Relaxed structures: W2S3Se

The S and Se atoms of W2S3Se were arranged in different patterns on the sites that they share. All patterns used one cell of 12 atoms with 8 of these sites, and the atoms and the lattice relaxed.

W2S3Se (P-3m1), P-3m1 order with 20% unlike pairs, relaxed in r2SCAN+D3(BJ) (VASP):
{"group": "P-3m1", "cell": {"a": 3.2, "c": 25.138}, "sites": [["S", "2d", "1/3", "2/3", 0.061], ["S", "2d", "1/3", "2/3", 0.5612], ["S", "2d", "1/3", "2/3", 0.6846], ["Se", "2d", "1/3", "2/3", 0.1903], ["W", "2d", "1/3", "2/3", 0.3771], ["W", "2d", "1/3", "2/3", 0.8778]]}

W2S3Se (P-6m2), P-6m2 order with 20% unlike pairs, relaxed in r2SCAN+D3(BJ) (VASP):
{"group": "P-6m2", "cell": {"a": 3.2, "c": 25.14}, "sites": [["S", "2g", 0, 0, 0.3162], ["S", "2h", "1/3", "2/3", 0.0617], ["S", "2h", "1/3", "2/3", 0.4383], ["Se", "2g", 0, 0, 0.1869], ["W", "1a", 0, 0, 0], ["W", "1b", 0, 0, 0.5], ["W", "2h", "1/3", "2/3", 0.255]]}

W2S3Se (P-6m2), P-6m2 order with 15% unlike pairs, relaxed in r2SCAN+D3(BJ) (VASP):
{"group": "P-6m2", "cell": {"a": 3.199, "c": 25.146}, "sites": [["S", "2h", "1/3", "2/3", 0.184], ["S", "2h", "1/3", "2/3", 0.3073], ["S", "2i", "2/3", "1/3", 0.0617], ["Se", "2i", "2/3", "1/3", 0.4323], ["W", "1c", "1/3", "2/3", 0], ["W", "1d", "1/3", "2/3", 0.5], ["W", "2i", "2/3", "1/3", 0.2457]]}

W2S3Se (P-3m1), P-3m1 order with 5% unlike pairs, relaxed in r2SCAN+D3(BJ) (VASP):
{"group": "P-3m1", "cell": {"a": 3.2, "c": 25.148}, "sites": [["S", "2d", "1/3", "2/3", 0.3065], ["S", "2d", "1/3", "2/3", 0.8155], ["S", "2d", "1/3", "2/3", 0.9389], ["Se", "2d", "1/3", "2/3", 0.4358], ["W", "2d", "1/3", "2/3", 0.1228], ["W", "2d", "1/3", "2/3", 0.6323]]}
